Relaxed structures: Ba2TiPbO6

In Ba2TiPbO6, every Pb atom was replaced by Zr or Sn. Each began in the structure of Ba2TiPbO6, and the atoms and the lattice relaxed within its symmetry.

Ba2TiPbO6 (P4/mmm), unstable to distortion according to a learned potential, relaxed in r2SCAN (VASP):
{"group": "P4/mmm", "cell": {"a": 5.841, "c": 4.169}, "sites": [["Ba", "2e", 0, 0.5, 0.5], ["O", "1b", 0, 0, 0.5], ["O", "1d", 0.5, 0.5, 0.5], ["O", "4j", 0.2627, 0.2627, 0], ["Pb", "1a", 0, 0, 0], ["Ti", "1c", 0.5, 0.5, 0]]}

Ba2TiPbO6 (P4/mmm), unstable to distortion according to a learned potential, relaxed in AM05 (VASP):
{"group": "P4/mmm", "cell": {"a": 5.819, "c": 4.157}, "sites": [["Ba", "2e", 0, 0.5, 0.5], ["O", "1b", 0, 0, 0.5], ["O", "1d", 0.5, 0.5, 0.5], ["O", "4j", 0.2631, 0.2631, 0], ["Pb", "1a", 0, 0, 0], ["Ti", "1c", 0.5, 0.5, 0]]}

Ba2TiPbO6 (P4/mmm), unstable to distortion according to a learned potential, relaxed in SCAN (VASP):
{"group": "P4/mmm", "cell": {"a": 5.83, "c": 4.164}, "sites": [["Ba", "2e", 0, 0.5, 0.5], ["O", "1b", 0, 0, 0.5], ["O", "1d", 0.5, 0.5, 0.5], ["O", "4j", 0.2628, 0.2628, 0], ["Pb", "1a", 0, 0, 0], ["Ti", "1c", 0.5, 0.5, 0]]}

Ba2TiZrO6 (P4/mmm), unstable to distortion according to a learned potential, relaxed in AM05 (VASP):
{"group": "P4/mmm", "cell": {"a": 5.757, "c": 4.107}, "sites": [["Ba", "2e", 0, 0.5, 0.5], ["O", "1b", 0, 0, 0.5], ["O", "1d", 0.5, 0.5, 0.5], ["O", "4j", 0.2579, 0.2579, 0], ["Ti", "1c", 0.5, 0.5, 0], ["Zr", "1a", 0, 0, 0]]}

Ba2TiZrO6 (P4/mmm), unstable to distortion according to a learned potential, relaxed in SCAN (VASP):
{"group": "P4/mmm", "cell": {"a": 5.776, "c": 4.122}, "sites": [["Ba", "2e", 0, 0.5, 0.5], ["O", "1b", 0, 0, 0.5], ["O", "1d", 0.5, 0.5, 0.5], ["O", "4j", 0.258, 0.258, 0], ["Ti", "1c", 0.5, 0.5, 0], ["Zr", "1a", 0, 0, 0]]}

Ba2TiSnO6 (P4/mmm), unstable to distortion according to a learned potential, relaxed in AM05 (VASP):
{"group": "P4/mmm", "cell": {"a": 5.723, "c": 4.067}, "sites": [["Ba", "2e", 0, 0.5, 0.5], ["O", "1b", 0, 0, 0.5], ["O", "1d", 0.5, 0.5, 0.5], ["O", "4j", 0.2569, 0.2569, 0], ["Sn", "1a", 0, 0, 0], ["Ti", "1c", 0.5, 0.5, 0]]}
